CdMg3TeSSe2 (Amm2)

CdMg3TeSSe2 was derived from CdZn3S2Se2 (Amm2; itself made from CdZn3Se4 by substitution) by replacing 50% of the S by Te in an ordered pattern, then replacing Zn by Mg.

Method
Our DFT code relaxed the cell in r2SCAN, with our DFT code's soft PAW datasets, plane waves to 500 eV, Gaussian smearing of 0.1 eV. That geometry also served for the hybrid HSE06 (VASP) and r2SCAN+rVV10+SOC (our DFT code). A copy was also relaxed with PBEsol (our DFT code).

Computing times, on virtual CPUs of a shared AMD EPYC server
Method | k-points | One run
r2SCAN (our DFT code) | 9×6×6 | 3.1 min on 1 CPU
PBEsol (our DFT code) | 9×6×6 | 2 min on 1 CPU
r2SCAN+rVV10+SOC (our DFT code) | 9×6×6 | 2 min on 4 CPUs
MGGAC (VASP) | 9×6×6 | not given
HISS+SOC (our DFT code) | 5×3×3 | 3.5 min on 6 CPUs
HSE06 (VASP) | 8×6×6 | not given
One run is the wall time to compute the 8-atom cell from scratch, at fixed geometry with those k-points, plus any analysis of its bands, orbitals and charges, which differs between methods. HSE06 (VASP) takes its exact exchange from every second k-point along each axis.

The formation energy's elemental references include the S8 molecule.

Structure
The crystal is orthorhombic (Amm2). Its primitive cell in POSCAR format:
CdMg3TeSSe2
1.0
4.2743 0 0
0 4.2933 6.013
0 -4.2933 6.013
Te S Mg Se Cd
1 1 3 2 1
Direct
0.5 0.368 0.368
0.5 0.8753 0.8753
0 0.9921 0.9921
0.5 0.9765 0.5189
0.5 0.5189 0.9765
0 0.3693 0.888
0 0.888 0.3693
0 0.512 0.512

Cd has 2 Se at 2.63 and 2 Te at 2.75 Å.

Properties
Band gap (eV): r2SCAN gives 1.79, HSE06 gives 2.07, PBEsol gives 1.18, r2SCAN+rVV10+SOC gives 1.63
Formation energy (eV/atom): r2SCAN gives −1.219, PBEsol gives −0.996
Volume per atom (Å³): r2SCAN gives 27.59, PBEsol gives 27.22
Harmonic-mean electron mass (m_e): r2SCAN gives 0.206
Harmonic-mean hole mass (m_e): r2SCAN gives 0.40
Highest TO phonon at Γ (cm⁻¹): r2SCAN gives 318, PBEsol gives 317

In r2SCAN the gap is direct; the valence edge is mainly Te p.

Stability
At 0 K, r2SCAN finds no imaginary vibration at the zone centre.